Computed properties of MgTl2Te4 (R-3m)

MgTl2Te4 was derived from MgIn2Se4 (R-3m) by replacing In by Tl, then replacing Se by Te.

r2SCAN+D3(BJ): meta-GGA DFT (our DFT code), gave the structure
rVV10: plane-wave DFT (our DFT code), relaxed for itself
HSE06+D3(BJ): hybrid DFT (our DFT code), relaxed for itself
BEEF-vdW: plane-wave DFT (VASP), relaxed for itself

Computing times, on virtual CPUs of a shared AMD EPYC server
Method | k-points | One run
r2SCAN+D3(BJ) (our DFT code) | 10×10×10 | 2.7 min on 1 CPU
r2SCAN+D3(BJ) (VASP) | 10×10×10 | not given
rVV10 (our DFT code) | 10×10×10 | 2 min on 1 CPU
BEEF-vdW (VASP) | 10×10×10 | not given
r2SCAN (VASP) | 10×10×10 | not given
HSE06+D3(BJ) (our DFT code) | 10×10×10 | 1.8 min on 16 CPUs
One run is the wall time to compute the 7-atom cell from scratch, at fixed geometry with those k-points, plus any analysis of its bands, orbitals and charges, which differs between methods.

HSE06+D3(BJ) (our DFT code): In tests on layered crystals, this functional made a layer's own lattice about 1% too small, and put the layers about 3% too close. BEEF-vdW is a GGA with nonlocal correlation for dispersion forces, fitted with surface chemistry in mind. The density of states is a broadened average over interpolated bands, and can be 20% or more from the value at the Fermi level itself. A review of the runs doubts the highest phonon at Γ from BEEF-vdW (VASP), as the pseudopotential, basis or grid may have caused an error.

Formation energy (eV/atom): r2SCAN+D3(BJ) gives −0.366, rVV10 gives −0.232, HSE06+D3(BJ) gives −0.325, BEEF-vdW gives −0.265
Volume per atom (Å³): r2SCAN+D3(BJ) gives 35.16, rVV10 gives 36.63, HSE06+D3(BJ) gives 33.04, BEEF-vdW gives 38.15
Bulk modulus (GPa): rVV10 gives 27
Density of states at E_F (states/eV per atom): r2SCAN+D3(BJ) gives 0.14, rVV10 gives 0.24, BEEF-vdW gives 0.24
Shear modulus (GPa): rVV10 gives 9
Highest phonon at Γ (cm⁻¹): r2SCAN+D3(BJ) gives 221, rVV10 gives 203, BEEF-vdW gives 216

It has no band gap in r2SCAN+D3(BJ), and the states at the Fermi level are mainly Te p.

At 0 K, r2SCAN+D3(BJ) finds no imaginary vibration at the zone centre.

The crystal is trigonal (R-3m). Its primitive cell in extended XYZ format, in Å:
7
Lattice="2.2212 3.8472 0 -2.2212 3.8472 0 0 -2.5648 14.4006" pbc="T T T"
Mg 0 0 0
Te 0 0 5.588
Te 0 5.13 8.812
Te 0 0 12.977
Te 0 5.13 1.424
Tl 0 0 10.194
Tl 0 5.13 4.207